Orthorhombic FePtB2 from first principles

FePtB2 was built from FeNiB2 (Imma; itself made from FeB by substitution) by replacing Ni by Pt.

The geometry is from PBEsol (VASP, 520 eV cutoff) under symmetry constraints. Values from the machine-learned potential PET-OMat-S follow a separate relaxation.

Computing times, on virtual CPUs of a shared server
Method | k-points | One run
PBEsol (VASP) | 13×13×13 | 3.5 min on 8 CPUs
PET-OMat-S | n/a | under 1 s on 1 CPU
One run is the wall time to compute the 8-atom cell from scratch, at fixed geometry with those k-points, plus any analysis of its bands, orbitals and charges, which differs between methods.

A machine-learned potential finds that this structure, once disturbed, distorts and gains at least 56 meV per atom. The density of states is a broadened average over interpolated bands, and can be 20% or more from the value at the Fermi level itself. The spins were started parallel, and another order may lie lower.

Property | PBEsol | PET-OMat-S
Formation energy (eV/atom) | −0.162 | −0.077
Spin moment per atom (μB) | 0.17 | n/a
Volume per atom (Å³) | 9.15 | 9.47
Density of states at E_F (states/eV per atom) | 0.54 | n/a

It has no band gap in PBEsol, and the states at the Fermi level are mainly Fe d.

At 0 K, PET-OMat-S finds it unstable against strain.

The crystal is orthorhombic (Imma). Its primitive cell in extended XYZ format, in Å:
8
Lattice="0 -3.0578 0 -3.2051 0 0 1.6025 -1.5289 -7.4712" pbc="T T T"
B -1.603 -2.293 -0.632
B -1.603 -3.822 -4.162
B 0 -2.293 -6.84
B 0 -0.764 -3.309
Fe 0 -2.293 -4.723
Fe -1.603 -2.293 -2.748
Pt 0 -0.764 -1.188
Pt -1.603 -3.822 -6.284